Relaxed structures: Ba6Os2N6O

One point defect at a time was put into Ba6Os2N6O: H interstitial; Li interstitial. The perfect cell has 30 atoms. Its lattice was held, and the atoms relaxed.

Ba6Os2N6O (R-3), spin-polarized, relaxed in PBEsol:
{"group": "R-3", "cell": {"a": 7.992, "c": 16.931}, "sites": [["Ba", "18f", 0.014, 0.5805, 0.7479], ["N", "18f", 0.0069, 0.7766, 0.249], ["O", "3a", 0, 0, 0], ["Os", "6c", 0, 0, 0.25]]}

A neutral H interstitial in Ba6Os2N6O (R-3), 30-atom cell, spin-polarized, relaxed in PBEsol:
{"group": "R-3", "cell": {"a": 7.992, "c": 33.861}, "sites": [["Ba", "18f", 0.0096, 0.433, 0.3757], ["Ba", "18f", 0.0145, 0.4338, 0.8762], ["H", "3a", 0, 0, 0], ["N", "18f", 0.0058, 0.2294, 0.6255], ["N", "18f", 0.008, 0.2308, 0.1256], ["O", "6c", 0, 0, 0.2503], ["Os", "6c", 0, 0, 0.1252], ["Os", "6c", 0, 0, 0.3752]]}

A neutral H interstitial in Ba6Os2N6O (R-3), 30-atom cell, spin-polarized, relaxed in r2SCAN (doubtful):
{"group": "R-3", "cell": {"a": 8.088, "c": 34.599}, "sites": [["Ba", "18f", 0.0116, 0.5794, 0.8755], ["Ba", "18f", 0.015, 0.5826, 0.376], ["H", "3b", 0, 0, 0.5], ["N", "18f", 0.0049, 0.7779, 0.1257], ["N", "18f", 0.0058, 0.7782, 0.6256], ["O", "6c", 0, 0, 0.2496], ["Os", "6c", 0, 0, 0.1253], ["Os", "6c", 0, 0, 0.3747]]}

A neutral Li interstitial in Ba6Os2N6O (R-3), 30-atom cell, spin-polarized, relaxed in PBEsol:
31
Lattice="-3.9958 -6.9208 0 7.9915 0 0 -3.9958 -2.3069 11.2871" pbc="T T T"
Li 1.923 -3.502 0.044
O 7.928 -0.043 0.045
Ba 6.376 -1.795 1.384
N 0.909 -6.302 1.543
Os 0.039 -4.753 1.452
N -1.768 -4.615 1.454
Ba 2.157 -0.676 1.453
N 0.906 -3.075 1.551
Ba 3.496 -5.032 1.703
Ba 1.541 -3.131 4.247
Os -4.036 -7.038 4.318
N -2.247 -7.005 4.261
Ba 0.545 -6.923 4.348
N 3.008 -5.441 4.348
N -1.073 -1.599 4.253
Ba -2.282 -4.099 4.367
O -0.063 -4.649 5.69
Ba 2.146 -5.223 7.008
N -3.11 -3.834 7.036
Ba -0.686 -2.373 7.031
N 0.94 -7.697 7.115
Ba -1.656 -6.175 7.146
N 2.11 -2.262 7.11
Os 3.896 -2.27 7.057
Ba -3.624 -4.266 9.666
N -1.033 -6.236 9.838
N -1.033 -3.008 9.835
Ba -2.29 -8.634 9.929
N 1.642 -4.688 9.922
Os -0.165 -4.558 9.933
Ba -6.504 -7.516 9.987

A neutral Li interstitial in Ba6Os2N6O (R-3), 30-atom cell, spin-polarized, relaxed in r2SCAN (doubtful):
31
Lattice="-4.0438 -7.0041 0 8.0876 0 0 -4.0438 -2.3347 11.533" pbc="T T T"
O 8.046 -0.013 0.043
Ba 6.507 -1.845 1.4
Ba 2.232 -0.755 1.41
Os 0.037 -4.852 1.537
N -1.752 -4.641 1.479
N 0.946 -6.361 1.62
N 0.936 -3.125 1.598
Ba 3.538 -5.057 1.688
N -2.31 -7.065 4.327
Ba 1.537 -3.151 4.316
Os -4.091 -7.116 4.39
N 3.084 -5.515 4.433
N -1.062 -1.591 4.356
Ba 0.557 -7.014 4.459
Ba -2.325 -4.146 4.489
O -0.078 -4.697 5.82
Ba 2.144 -5.242 7.196
N -3.208 -3.909 7.151
Ba -0.665 -2.425 7.227
Os 3.986 -2.294 7.208
N 0.899 -7.74 7.293
Ba -1.664 -6.301 7.318
N 2.165 -2.256 7.268
Ba -3.621 -4.243 9.837
Ba -2.347 -8.801 10.148
N -1.108 -6.263 10.123
Os -0.155 -4.665 10.147
N 1.675 -4.677 10.11
N -0.993 -3.039 10.088
Ba -6.524 -7.625 10.197
Li -2.342 -5.992 11.528
